Relaxed structures: Cd3ZnSe3Te

In Cd3ZnSe3Te, every Zn atom was replaced by Be, Mg, Sn or Hg. Each began in the structure of Cd3ZnSe3Te, and the atoms and the lattice relaxed within its symmetry.

Cd3ZnSe3Te (P3m1), relaxed in PBEsol+D3(BJ) (GPAW):
{"group": "P3m1", "cell": {"a": 4.241, "c": 13.907}, "sites": [["Cd", "1a", 0, 0, 0.0028], ["Cd", "1b", "1/3", "2/3", 0.253], ["Cd", "1b", "1/3", "2/3", 0.7515], ["Se", "1a", 0, 0, 0.3162], ["Se", "1a", 0, 0, 0.8157], ["Se", "1b", "1/3", "2/3", 0.066], ["Te", "1b", "1/3", "2/3", 0.5526], ["Zn", "1a", 0, 0, 0.4905]]}

Cd3BeSe3Te (P3m1), relaxed in PBEsol+D3(BJ) (GPAW):
{"group": "P3m1", "cell": {"a": 4.141, "c": 13.814}, "sites": [["Be", "1a", 0, 0, 0.4896], ["Cd", "1a", 0, 0, 0.0006], ["Cd", "1b", "1/3", "2/3", 0.2584], ["Cd", "1b", "1/3", "2/3", 0.7416], ["Se", "1a", 0, 0, 0.3299], ["Se", "1a", 0, 0, 0.8139], ["Se", "1b", "1/3", "2/3", 0.0718], ["Te", "1b", "1/3", "2/3", 0.5425]]}

Cd3BeSe3Te (P3m1), relaxed in r2SCAN (VASP):
{"group": "P3m1", "cell": {"a": 4.237, "c": 14.068}, "sites": [["Be", "1a", 0, 0, 0.4877], ["Cd", "1a", 0, 0, 0.0013], ["Cd", "1b", "1/3", "2/3", 0.2589], ["Cd", "1b", "1/3", "2/3", 0.7427], ["Se", "1a", 0, 0, 0.3295], ["Se", "1a", 0, 0, 0.8141], ["Se", "1b", "1/3", "2/3", 0.0717], ["Te", "1b", "1/3", "2/3", 0.5425]]}

Cd3MgSe3Te (P3m1), relaxed in PBEsol+D3(BJ) (GPAW):
{"group": "P3m1", "cell": {"a": 4.303, "c": 14.076}, "sites": [["Cd", "1a", 0, 0, 0.0038], ["Cd", "1b", "1/3", "2/3", 0.2476], ["Cd", "1b", "1/3", "2/3", 0.7591], ["Mg", "1a", 0, 0, 0.4873], ["Se", "1a", 0, 0, 0.3067], ["Se", "1a", 0, 0, 0.8186], ["Se", "1b", "1/3", "2/3", 0.0624], ["Te", "1b", "1/3", "2/3", 0.5628]]}

Cd3SnSe3Te (P3m1), unstable to distortion according to a learned potential, relaxed in PBEsol+D3(BJ) (GPAW):
{"group": "P3m1", "cell": {"a": 4.267, "c": 15.353}, "sites": [["Cd", "1a", 0, 0, 0.0022], ["Cd", "1b", "1/3", "2/3", 0.226], ["Cd", "1b", "1/3", "2/3", 0.7776], ["Se", "1a", 0, 0, 0.2815], ["Se", "1a", 0, 0, 0.8292], ["Se", "1b", "1/3", "2/3", 0.0535], ["Sn", "1a", 0, 0, 0.4845], ["Te", "1b", "1/3", "2/3", 0.5938]]}

Cd3SnSe3Te (P3m1), unstable to distortion according to a learned potential, relaxed in r2SCAN (VASP):
{"group": "P3m1", "cell": {"a": 4.365, "c": 15.612}, "sites": [["Cd", "1a", 0, 0, 0.003], ["Cd", "1b", "1/3", "2/3", 0.2272], ["Cd", "1b", "1/3", "2/3", 0.7779], ["Se", "1a", 0, 0, 0.2818], ["Se", "1a", 0, 0, 0.8284], ["Se", "1b", "1/3", "2/3", 0.0532], ["Sn", "1a", 0, 0, 0.4855], ["Te", "1b", "1/3", "2/3", 0.5912]]}

Cd3HgSe3Te (P3m1), relaxed in PBEsol+D3(BJ) (GPAW):
{"group": "P3m1", "cell": {"a": 4.326, "c": 14.159}, "sites": [["Cd", "1a", 0, 0, 0.0043], ["Cd", "1b", "1/3", "2/3", 0.2455], ["Cd", "1b", "1/3", "2/3", 0.763], ["Hg", "1a", 0, 0, 0.4867], ["Se", "1a", 0, 0, 0.3018], ["Se", "1a", 0, 0, 0.8195], ["Se", "1b", "1/3", "2/3", 0.0608], ["Te", "1b", "1/3", "2/3", 0.5667]]}

Cd3SnSe3Te (P3m1), held on the lattice of Cd3ZnSe3Te, relaxed in PBEsol (VASP):
{"group": "P3m1", "cell": {"a": 4.3, "c": 14.077}, "sites": [["Cd", "1a", 0, 0, 0.0094], ["Cd", "1b", "1/3", "2/3", 0.2314], ["Cd", "1b", "1/3", "2/3", 0.7858], ["Se", "1a", 0, 0, 0.2761], ["Se", "1a", 0, 0, 0.825], ["Se", "1b", "1/3", "2/3", 0.0483], ["Sn", "1a", 0, 0, 0.4815], ["Te", "1b", "1/3", "2/3", 0.5908]]}

Cd3SnSe3Te (P3m1), held on the lattice of Cd3ZnSe3Te, relaxed in PBEsol+D3(BJ) (GPAW):
{"group": "P3m1", "cell": {"a": 4.241, "c": 13.908}, "sites": [["Cd", "1a", 0, 0, 0.0098], ["Cd", "1b", "1/3", "2/3", 0.2313], ["Cd", "1b", "1/3", "2/3", 0.7865], ["Se", "1a", 0, 0, 0.2752], ["Se", "1a", 0, 0, 0.8251], ["Se", "1b", "1/3", "2/3", 0.0479], ["Sn", "1a", 0, 0, 0.4807], ["Te", "1b", "1/3", "2/3", 0.5918]]}

Cd3SnSe3Te (P3m1), held on the lattice of Cd3ZnSe3Te, relaxed in r2SCAN (VASP):
{"group": "P3m1", "cell": {"a": 4.334, "c": 14.187}, "sites": [["Cd", "1a", 0, 0, 0.0097], ["Cd", "1b", "1/3", "2/3", 0.231], ["Cd", "1b", "1/3", "2/3", 0.7866], ["Se", "1a", 0, 0, 0.275], ["Se", "1a", 0, 0, 0.825], ["Se", "1b", "1/3", "2/3", 0.0477], ["Sn", "1a", 0, 0, 0.4823], ["Te", "1b", "1/3", "2/3", 0.5909]]}
